Hexagonal Ta3CrFe3Ni9 from first principles

The starting structure is that of Ta4Rh3Pd9 (P-6m2), with Rh replaced by Fe, Pd replaced by Ni, and the Ta on one of its sites replaced by Cr.

Method
VASP relaxed the atoms and the lattice in PBE, with PBE PAW potentials (Cr_pv, Fe_pv, Ni_pv, Ta_pv), a 520 eV cutoff, Gaussian smearing of 0.1 eV and 6×6×3 k-points along the computed cell's own vectors. The spins are collinear and spin–orbit coupling is left out, so no moment has an orbital part. An atom's moment is the part within a sphere round it, so the atoms' moments needn't add up to the cell's. In a test, such moments on V to Ni lay typically 0.2 to 0.4 μB from measured ordered moments. In a test, a search of spin orders like the one below ended with antiparallel spins for three in four known antiferromagnets, and with parallel ones for seven in eight ferromagnets.

Computing times, on virtual CPUs of a shared server
Method | k-points | Work | Runs | Total CPU time
PBE (VASP) | 6×6×3 | 1 cell of 16 atoms, relaxed | 6 | 3 h
A total includes any relaxation, mostly from another method's geometry, and further runs for band edges, spin states, other properties or references, whose cells and meshes can differ.

The PBE formation energy is against the pure elements, each relaxed by the same method, and has no fitted corrections. In a test on known compounds, such values lay typically 0.05 eV per atom from measured enthalpies, and over 0.18 in one case of ten. It doesn't show whether the crystal is stable against other compounds.

Structure
The crystal is hexagonal, P-6m2 (No. 187), with a = 5.159 Å, c = 8.364 Å. These and the sites are of the conventional cell, and the computed one has 16 atoms.

Element | Site | Position | Spin moment in PBE (μB)
Cr | 1a | 0, 0, 0 | −2.49
Fe | 3k | 0.3171, 0.1585, 1/2 | 0.99
Ni | 3j | 0.0118, 0.5059, 0 | 0.01
Ni | 6n | 0.1637, 0.3274, 0.2447 | 0.08
Ta | 1d | 1/3, 2/3, 1/2 | −0.22
Ta | 2i | 2/3, 1/3, 0.2599 | −0.11

Results
Net spin moment of the 16-atom cell: PBE gives 0.31 μB
Formation energy: PBE gives −0.184 eV/atom
Volume: PBE gives 12.05 Å³ per atom

In PBE the state given has antiparallel spins that don't cancel, and no gap or one of under 0.1 eV. Its spins started with sizes of 3 μB on Cr and 3 μB on Fe. The crystal was first relaxed from a start with parallel spins, and two other patterns of signs were then tried at that geometry. The lower lay 47 meV per atom of Cr or Fe below the first state, so it was relaxed in its turn and is the one given. The first had parallel spins, with a net moment of 5.12 μB for this cell. An order that wasn't tried may lie lower. The relaxation kept the symmetry of the atoms and their starting spins. Any distortions of under 0.02 Å were then averaged out.